Relaxed structures: Cs2SiH2F4

Films of Cs2SiH2F4 with (010) faces were cut to different thicknesses. Each has the bulk's composition, and bare surfaces. Indices refer to the conventional cell of the ordered crystal (C2/m). The in-plane lattice was held at the bulk's, and all atoms relaxed.

Cs2SiH2F4 (C2/m), relaxed in PBEsol (VASP):
{"group": "C2/m", "cell": {"a": 10.549, "b": 5.885, "c": 4.949, "beta": 94.39}, "sites": [["Cs", "4i", 0.1587, 0.5, 0.7127], ["F", "8j", 0.0796, 0.2137, 0.1986], ["H", "4i", 0.1091, 0, 0.8121], ["Si", "2a", 0, 0, 0]]}

Cs2SiH2F4 (C2/m), relaxed in optB88-vdW (SIESTA):
{"group": "C2/m", "cell": {"a": 10.346, "b": 6.022, "c": 4.832, "beta": 90.6}, "sites": [["Cs", "4i", 0.1607, 0.5, 0.3031], ["F", "8j", 0.0834, 0.2157, 0.8077], ["H", "4i", 0.1097, 0, 0.2138], ["Si", "2a", 0, 0, 0]]}

The (010) surface of Cs2SiH2F4 (C2/m), 5.9 Å film, relaxed in r2SCAN (VASP):
18
Lattice="4.9233 0.0773 0 -0.6825 10.5498 0 0 0 18.4725" pbc="T T F"
F 3.62 4.586 6.927
F 0.62 6.041 6.927
Cs 3.278 1.958 7.667
Cs 0.963 8.669 7.667
Si -0.341 5.275 8.093
H 0.612 4.087 8.164
H 3.629 6.54 8.164
F 0.932 0.81 9.037
F 3.308 9.817 9.037
F 3.65 4.542 9.436
F 0.591 6.085 9.436
H 3.97 1.265 10.308
H 0.27 9.362 10.308
Si 0 0 10.38
Cs 1.304 3.395 10.805
Cs 2.937 7.233 10.805
F 0.962 0.766 11.546
F 3.279 9.861 11.546

The (010) surface of Cs2SiH2F4 (C2/m), 5.9 Å film, relaxed in PBEsol (VASP):
18
Lattice="4.9487 0.0097 0 -0.8302 10.5175 0 0 0 18.4725" pbc="T T F"
F 3.562 4.501 6.947
F 0.556 6.026 6.947
Cs 3.32 1.89 7.701
Cs 0.798 8.637 7.701
Si -0.415 5.259 8.117
H 0.542 4.058 8.19
H 3.576 6.469 8.19
F 0.939 0.814 9
F 3.18 9.713 9
F 3.595 4.455 9.473
F 0.524 6.073 9.473
H 3.991 1.21 10.283
H 0.127 9.317 10.283
Si 0 0 10.355
Cs 1.213 3.379 10.772
Cs 2.905 7.149 10.772
F 0.971 0.767 11.525
F 3.147 9.76 11.525

The (010) surface of Cs2SiH2F4 (C2/m), 5.9 Å film, relaxed in optB88-vdW (SIESTA):
18
Lattice="4.8258 0.2195 0 -0.3609 10.339 0 0 0 18.4725" pbc="T T F"
F 3.736 4.513 6.796
F 0.729 6.045 6.796
Cs 3.245 1.966 7.68
Cs 1.22 8.592 7.68
Si -0.18 5.169 7.984
H 0.883 4.083 8.105
H 3.582 6.476 8.105
F 0.897 0.937 9.063
F 3.568 9.621 9.063
F 3.748 4.452 9.41
F 0.716 6.107 9.41
H 3.762 1.306 10.368
H 0.703 9.252 10.368
Si 0 0 10.488
Cs 1.4 3.423 10.793
Cs 3.065 7.135 10.793
F 0.909 0.876 11.676
F 3.556 9.683 11.676

The (010) surface of Cs2SiH2F4 (C2/m), 8.8 Å film, relaxed in r2SCAN (VASP):
27
Lattice="4.9233 0.0773 0 -0.6825 10.5498 0 0 0 21.4189" pbc="T T F"
F 3.663 4.516 6.581
F 0.578 6.112 6.581
Si -0.341 5.275 7.731
Cs 3.212 2.021 7.801
H 0.656 4.118 7.824
H 3.584 6.509 7.824
Cs 1.029 8.606 7.801
F 3.656 4.525 9.067
F 0.585 6.102 9.067
F 0.894 0.841 9.439
F 3.346 9.786 9.439
Si 0 0 10.709
H 3.897 1.195 10.709
Cs 1.156 3.683 10.709
Cs 3.085 6.944 10.709
H 0.343 9.433 10.709
F 0.894 0.841 11.98
F 3.346 9.786 11.98
F 3.656 4.525 12.352
F 0.585 6.102 12.352
Cs 3.212 2.021 13.618
H 0.656 4.118 13.595
H 3.584 6.509 13.595
Cs 1.029 8.606 13.618
Si -0.341 5.275 13.688
F 3.663 4.516 14.838
F 0.578 6.112 14.838

The (010) surface of Cs2SiH2F4 (C2/m), 8.8 Å film, relaxed in PBEsol (VASP):
27
Lattice="4.9487 0.0097 0 -0.8302 10.5175 0 0 0 21.4189" pbc="T T F"
F 3.607 4.428 6.608
F 0.512 6.099 6.608
Si -0.415 5.259 7.762
Cs 3.231 1.967 7.856
H 0.587 4.088 7.861
H 3.531 6.439 7.861
Cs 0.888 8.56 7.856
F 3.597 4.441 9.11
F 0.521 6.086 9.11
F 0.894 0.85 9.432
F 3.225 9.677 9.432
Si 0 0 10.709
H 3.907 1.132 10.709
Cs 1.076 3.673 10.709
Cs 3.043 6.854 10.709
H 0.212 9.395 10.709
F 0.894 0.85 11.987
F 3.225 9.677 11.987
F 3.597 4.441 12.309
F 0.521 6.086 12.309
Cs 3.231 1.967 13.563
H 0.587 4.088 13.558
H 3.531 6.439 13.558
Cs 0.888 8.56 13.563
Si -0.415 5.259 13.657
F 3.607 4.428 14.811
F 0.512 6.099 14.811

The (010) surface of Cs2SiH2F4 (C2/m), 8.8 Å film, relaxed in optB88-vdW (SIESTA):
27
Lattice="4.8258 0.2195 0 -0.3609 10.339 0 0 0 21.4189" pbc="T T F"
F 3.766 4.457 6.499
F 0.699 6.101 6.499
Si -0.18 5.169 7.673
Cs 3.193 2.039 7.766
H 0.905 4.097 7.8
H 3.56 6.462 7.8
Cs 1.272 8.519 7.766
F 3.743 4.458 9.079
F 0.722 6.1 9.079
F 0.865 0.923 9.383
F 3.6 9.636 9.383
Si 0 0 10.709
H 3.723 1.27 10.709
Cs 1.285 3.662 10.709
Cs 3.18 6.897 10.709
H 0.741 9.288 10.709
F 0.865 0.923 12.036
F 3.6 9.636 12.036
F 3.743 4.458 12.34
F 0.722 6.1 12.34
H 0.905 4.097 13.619
H 3.56 6.462 13.619
Cs 3.193 2.039 13.653
Si -0.18 5.169 13.746
Cs 1.272 8.519 13.653
F 3.766 4.457 14.92
F 0.699 6.101 14.92

The (010) surface of Cs2SiH2F4 (C2/m), 11.8 Å film, relaxed in r2SCAN (VASP):
36
Lattice="4.9233 0.0773 0 -0.6825 10.5498 0 0 0 24.3654" pbc="T T F"
F 3.64 4.559 6.695
F 0.6 6.068 6.695
Cs 3.187 2.032 7.722
Cs 1.053 8.596 7.722
Si -0.341 5.275 7.859
H 0.629 4.099 7.951
H 3.612 6.528 7.951
F 0.895 0.839 9.194
F 3.643 4.531 9.192
F 0.597 6.096 9.192
F 3.346 9.788 9.194
Si 0 0 10.462
H 3.911 1.209 10.467
H 0.33 9.418 10.467
Cs 1.169 3.661 10.817
Cs 3.072 6.966 10.817
F 0.917 0.824 11.71
F 3.324 9.803 11.71
F 3.665 4.528 12.656
F 0.576 6.099 12.656
Cs 3.413 1.691 13.548
Cs 0.828 8.936 13.548
H 0.671 4.143 13.898
Si -0.341 5.275 13.904
H 3.57 6.484 13.898
F 0.939 0.821 15.173
F 3.687 4.513 15.172
F 0.554 6.114 15.172
F 3.302 9.806 15.173
H 3.953 1.253 16.414
H 0.288 9.374 16.414
Si 0 0 16.507
Cs 1.395 3.321 16.643
Cs 2.846 7.306 16.643
F 0.942 0.793 17.67
F 3.299 9.834 17.67

The (010) surface of Cs2SiH2F4 (C2/m), 11.8 Å film, relaxed in PBEsol (VASP):
36
Lattice="4.9487 0.0097 0 -0.8302 10.5175 0 0 0 24.3654" pbc="T T F"
F 3.586 4.471 6.742
F 0.533 6.056 6.742
Cs 3.221 1.971 7.793
Cs 0.897 8.557 7.793
Si -0.415 5.259 7.91
H 0.563 4.072 8.01
H 3.556 6.456 8.01
F 0.899 0.843 9.194
F 3.22 9.684 9.194
F 3.587 4.442 9.255
F 0.532 6.085 9.255
Si 0 0 10.471
H 3.928 1.153 10.479
H 0.191 9.375 10.479
Cs 1.088 3.648 10.832
Cs 3.03 6.879 10.832
F 0.924 0.829 11.723
F 3.194 9.698 11.723
F 3.609 4.44 12.642
F 0.509 6.087 12.642
Cs 3.445 1.62 13.534
Cs 0.673 8.907 13.534
H 0.606 4.116 13.886
Si -0.415 5.259 13.894
H 3.513 6.411 13.886
F 0.947 0.826 15.11
F 3.171 9.701 15.11
F 3.635 4.426 15.172
F 0.484 6.101 15.172
H 3.971 1.197 16.356
H 0.148 9.33 16.356
Si 0 0 16.455
Cs 1.312 3.298 16.572
Cs 2.806 7.229 16.572
F 0.948 0.797 17.624
F 3.171 9.73 17.624

The (010) surface of Cs2SiH2F4 (C2/m), 11.8 Å film, relaxed in optB88-vdW (SIESTA):
36
Lattice="4.8258 0.2195 0 -0.3609 10.339 0 0 0 24.3654" pbc="T T F"
F 3.744 4.501 6.575
F 0.721 6.057 6.575
Cs 3.176 2.047 7.685
Cs 1.289 8.512 7.685
Si -0.18 5.169 7.764
H 0.88 4.077 7.894
H 3.585 6.482 7.894
F 0.877 0.916 9.157
F 3.73 4.459 9.169
F 0.735 6.1 9.169
F 3.588 9.643 9.157
Si 0 0 10.483
H 3.749 1.299 10.479
H 0.716 9.259 10.479
Cs 1.299 3.628 10.773
Cs 3.166 6.93 10.773
F 0.902 0.893 11.772
F 3.563 9.665 11.772
F 3.743 4.496 12.593
F 0.722 6.062 12.593
Cs 3.347 1.761 13.593
Cs 1.118 8.798 13.593
H 0.897 4.09 13.886
Si -0.18 5.169 13.883
H 3.568 6.469 13.886
F 0.916 0.93 15.196
F 3.769 4.473 15.208
F 0.696 6.085 15.208
F 3.549 9.628 15.196
H 3.765 1.312 16.471
H 0.7 9.246 16.471
Si 0 0 16.601
Cs 1.469 3.342 16.68
Cs 2.996 7.216 16.68
F 0.901 0.888 17.79
F 3.564 9.67 17.79
